Relaxed structures: AlB3N4

Hydrostatic pressure was applied to AlB3N4. The atoms and the lattice relaxed at each pressure.

AlB3N4 (Pmm2), at 1.5 GPa, relaxed in rev-vdW-DF2 (VASP):
{"group": "Pmm2", "cell": {"a": 2.625, "b": 6.049, "c": 9.375}, "sites": [["Al", "1c", 0.5, 0, 0.7537], ["Al", "1d", 0.5, 0.5, 0.5747], ["B", "1a", 0, 0, 0.022], ["B", "1a", 0, 0, 0.4814], ["B", "1b", 0, 0.5, 0.308], ["B", "1b", 0, 0.5, 0.849], ["B", "1c", 0.5, 0, 0.2522], ["B", "1d", 0.5, 0.5, 0.0788], ["N", "1a", 0, 0, 0.3283], ["N", "1a", 0, 0, 0.8709], ["N", "1b", 0, 0.5, 0.1538], ["N", "1b", 0, 0.5, 0.6953], ["N", "1c", 0.5, 0, 0.0992], ["N", "1c", 0.5, 0, 0.5584], ["N", "1d", 0.5, 0.5, 0.3831], ["N", "1d", 0.5, 0.5, 0.9245]]}

AlB3N4 (Pmm2), at 3 GPa, relaxed in rev-vdW-DF2 (VASP):
{"group": "Pmm2", "cell": {"a": 2.621, "b": 5.9, "c": 9.367}, "sites": [["Al", "1c", 0.5, 0, 0.7533], ["Al", "1d", 0.5, 0.5, 0.5749], ["B", "1a", 0, 0, 0.0216], ["B", "1a", 0, 0, 0.4807], ["B", "1b", 0, 0.5, 0.3084], ["B", "1b", 0, 0.5, 0.8497], ["B", "1c", 0.5, 0, 0.2516], ["B", "1d", 0.5, 0.5, 0.0794], ["N", "1a", 0, 0, 0.3278], ["N", "1a", 0, 0, 0.8706], ["N", "1b", 0, 0.5, 0.1543], ["N", "1b", 0, 0.5, 0.6958], ["N", "1c", 0.5, 0, 0.0988], ["N", "1c", 0.5, 0, 0.5578], ["N", "1d", 0.5, 0.5, 0.3835], ["N", "1d", 0.5, 0.5, 0.9251]]}

AlB3N4 (Pmm2), at 4.5 GPa, relaxed in rev-vdW-DF2 (VASP):
{"group": "Pmm2", "cell": {"a": 2.617, "b": 5.78, "c": 9.358}, "sites": [["Al", "1c", 0.5, 0, 0.753], ["Al", "1d", 0.5, 0.5, 0.575], ["B", "1a", 0, 0, 0.0213], ["B", "1a", 0, 0, 0.4802], ["B", "1b", 0, 0.5, 0.3087], ["B", "1b", 0, 0.5, 0.8503], ["B", "1c", 0.5, 0, 0.2513], ["B", "1d", 0.5, 0.5, 0.0797], ["N", "1a", 0, 0, 0.3274], ["N", "1a", 0, 0, 0.8705], ["N", "1b", 0, 0.5, 0.1547], ["N", "1b", 0, 0.5, 0.6962], ["N", "1c", 0.5, 0, 0.0985], ["N", "1c", 0.5, 0, 0.5574], ["N", "1d", 0.5, 0.5, 0.3837], ["N", "1d", 0.5, 0.5, 0.9255]]}

AlB3N4 (Pmm2), at 6 GPa, relaxed in rev-vdW-DF2 (VASP):
{"group": "Pmm2", "cell": {"a": 2.613, "b": 5.68, "c": 9.35}, "sites": [["Al", "1c", 0.5, 0, 0.7528], ["Al", "1d", 0.5, 0.5, 0.5751], ["B", "1a", 0, 0, 0.0211], ["B", "1a", 0, 0, 0.4797], ["B", "1b", 0, 0.5, 0.309], ["B", "1b", 0, 0.5, 0.8508], ["B", "1c", 0.5, 0, 0.2509], ["B", "1d", 0.5, 0.5, 0.0801], ["N", "1a", 0, 0, 0.327], ["N", "1a", 0, 0, 0.8703], ["N", "1b", 0, 0.5, 0.155], ["N", "1b", 0, 0.5, 0.6966], ["N", "1c", 0.5, 0, 0.0982], ["N", "1c", 0.5, 0, 0.5571], ["N", "1d", 0.5, 0.5, 0.3839], ["N", "1d", 0.5, 0.5, 0.9259]]}
